Relaxed structures: Y2Mg3Cd5

In Y2Mg3Cd5, every Cd atom was replaced by Zn or Ag. Each began in the structure of Y2Mg3Cd5, and the atoms and the lattice relaxed within its symmetry.

Y2Mg3Cd5 (Amm2), unstable to distortion according to a learned potential, relaxed in optB88-vdW (SIESTA):
{"group": "Amm2", "cell": {"a": 6.261, "b": 7.018, "c": 10.926}, "sites": [["Cd", "2a", 0, 0, 0.1767], ["Cd", "8f", 0.2492, 0.204, 0.9994], ["Mg", "2a", 0, 0, 0.4169], ["Mg", "2b", 0.5, 0, 0.581], ["Mg", "2b", 0.5, 0, 0.8307], ["Y", "2a", 0, 0, 0.7333], ["Y", "2b", 0.5, 0, 0.2637]]}

Y2Mg3Zn5 (Amm2), unstable to distortion according to a learned potential, relaxed in PBEsol (VASP):
{"group": "Amm2", "cell": {"a": 5.913, "b": 6.473, "c": 10.442}, "sites": [["Mg", "2a", 0, 0, 0.1561], ["Mg", "2a", 0, 0, 0.4259], ["Mg", "2b", 0.5, 0, 0.5935], ["Y", "2a", 0, 0, 0.7493], ["Y", "2b", 0.5, 0, 0.2689], ["Zn", "2b", 0.5, 0, 0.834], ["Zn", "8f", 0.2673, 0.1945, 0.9931]]}

Y2Mg3Zn5 (Amm2), unstable to distortion according to a learned potential, relaxed in optB88-vdW (SIESTA):
{"group": "Amm2", "cell": {"a": 5.959, "b": 6.475, "c": 10.404}, "sites": [["Mg", "2a", 0, 0, 0.1555], ["Mg", "2a", 0, 0, 0.4252], ["Mg", "2b", 0.5, 0, 0.5938], ["Y", "2a", 0, 0, 0.7498], ["Y", "2b", 0.5, 0, 0.267], ["Zn", "2b", 0.5, 0, 0.8333], ["Zn", "8f", 0.2687, 0.1962, 0.9938]]}

Y2Mg3Ag5 (Amm2), unstable to distortion according to a learned potential, relaxed in PBEsol (VASP):
{"group": "Amm2", "cell": {"a": 6.076, "b": 6.635, "c": 10.701}, "sites": [["Ag", "2a", 0, 0, 0.1721], ["Ag", "8f", 0.2439, 0.2084, 0.002], ["Mg", "2a", 0, 0, 0.4069], ["Mg", "2b", 0.5, 0, 0.5837], ["Mg", "2b", 0.5, 0, 0.8444], ["Y", "2a", 0, 0, 0.7336], ["Y", "2b", 0.5, 0, 0.2512]]}

Y2Mg3Ag5 (Amm2), unstable to distortion according to a learned potential, relaxed in optB88-vdW (SIESTA):
{"group": "Amm2", "cell": {"a": 6.118, "b": 6.728, "c": 10.728}, "sites": [["Ag", "2b", 0.5, 0, 0.8262], ["Ag", "8f", 0.2547, 0.2101, 0.9993], ["Mg", "2a", 0, 0, 0.1567], ["Mg", "2a", 0, 0, 0.4158], ["Mg", "2b", 0.5, 0, 0.5914], ["Y", "2a", 0, 0, 0.7484], ["Y", "2b", 0.5, 0, 0.2645]]}

Y2Mg3Ag5 (Amm2), held on the lattice of Y2Mg3Cd5, relaxed in r2SCAN (VASP):
{"group": "Amm2", "cell": {"a": 6.284, "b": 7.024, "c": 10.977}, "sites": [["Ag", "2b", 0.5, 0, 0.8263], ["Ag", "8f", 0.2598, 0.2051, 0.9963], ["Mg", "2a", 0, 0, 0.1512], ["Mg", "2a", 0, 0, 0.423], ["Mg", "2b", 0.5, 0, 0.5888], ["Y", "2a", 0, 0, 0.7594], ["Y", "2b", 0.5, 0, 0.2662]]}

Y2Mg3Ag5 (Amm2), held on the lattice of Y2Mg3Cd5, relaxed in PBEsol (VASP):
{"group": "Amm2", "cell": {"a": 6.218, "b": 6.978, "c": 10.898}, "sites": [["Ag", "2b", 0.5, 0, 0.8253], ["Ag", "8f", 0.261, 0.204, 0.9949], ["Mg", "2a", 0, 0, 0.1514], ["Mg", "2a", 0, 0, 0.4244], ["Mg", "2b", 0.5, 0, 0.588], ["Y", "2a", 0, 0, 0.7649], ["Y", "2b", 0.5, 0, 0.2666]]}

Y2Mg3Ag5 (Amm2), held on the lattice of Y2Mg3Cd5, relaxed in optB88-vdW (SIESTA):
{"group": "Amm2", "cell": {"a": 6.263, "b": 7.016, "c": 10.926}, "sites": [["Ag", "2a", 0, 0, 0.1754], ["Ag", "8f", 0.2421, 0.2067, 0.0029], ["Mg", "2a", 0, 0, 0.4126], ["Mg", "2b", 0.5, 0, 0.5783], ["Mg", "2b", 0.5, 0, 0.8461], ["Y", "2a", 0, 0, 0.7361], ["Y", "2b", 0.5, 0, 0.2398]]}
